Computed properties of Ba3Sr3ZrO8 (C2/m)

Ba3Sr3ZrO8 was built from Sr6ZrO8 (Fm-3m) by replacing 50% of the Sr by Ba in an ordered pattern.

How was it computed?
r2SCAN: meta-GGA DFT (VASP), gave the structure
G0W0@HSE06: many-body GW (VASP), at the r2SCAN geometry
PBEsol: plane-wave DFT (VASP), relaxed for itself

Computing times, on virtual CPUs of a shared Intel Xeon server
Method | k-points | One run
r2SCAN (VASP) | 4×4×4 | 4.6 min on 6 CPUs
PBEsol (VASP) | 4×4×4 | 3.9 min on 4 CPUs
rSCAN (VASP) | 4×4×4 | 12 min on 2 CPUs
HSE06 (VASP) | 2×2×2 | 5.3 min on 16 CPUs
B3PW91 (VASP) | 2×2×2 | 8.8 min on 16 CPUs
G0W0@HSE06 (VASP) | 2×2×2 | 43 min on 16 CPUs
evGW0@PBEsol (VASP) | 2×2×2 | 64 min on 16 CPUs
One run is the wall time to compute the 15-atom cell from scratch, at fixed geometry with those k-points, plus any analysis of its bands, orbitals and charges, which differs between methods. Semilocal runs correct the energies, forces and stresses of HSE06 (VASP) and B3PW91 (VASP) for a coarse k-mesh, and a single run's time leaves them out.

The G0W0@HSE06 gap is rough, as its basis and k-mesh aren't fully converged.

Where are the atoms?
Monoclinic, C2/m (No. 12), with a = 10.472 Å, b = 10.483 Å, c = 7.328 Å, β = 134.2°
O 4h (0, 0.2437, 1/2), 4i (0.8016, 0, 0.010), 4g (0, 0.2052, 0), 4i (0.2041, 0, 0.415)
Sr 4f (1/4, 1/4, 1/2), 2c (0, 0, 1/2)
Ba 2d (0, 1/2, 1/2), 4e (1/4, 1/4, 0)
Zr 2a (0, 0, 0)

What is known of its stability?
At 0 K, the machine-learned potential SevenNet-l3i5 finds no imaginary vibration at the zone centre.

What does the calculation predict?
Property | Method and value
Band gap (eV) | r2SCAN gives 3.33, G0W0@HSE06 gives 4.80, PBEsol gives 2.79
Formation energy (eV/atom) | r2SCAN gives −3.095, PBEsol gives −2.915
Volume per atom (Å³) | r2SCAN gives 19.23, PBEsol gives 18.76
Bulk modulus (GPa) | r2SCAN gives 85, PBEsol gives 86

In r2SCAN the gap is direct; the valence edge is mainly O p. The self-consistent evGW0@PBEsol in the program VASP gives a band gap of 4.62 eV. The force field rigid-ion Morse disagrees on the bulk modulus, giving 62 GPa.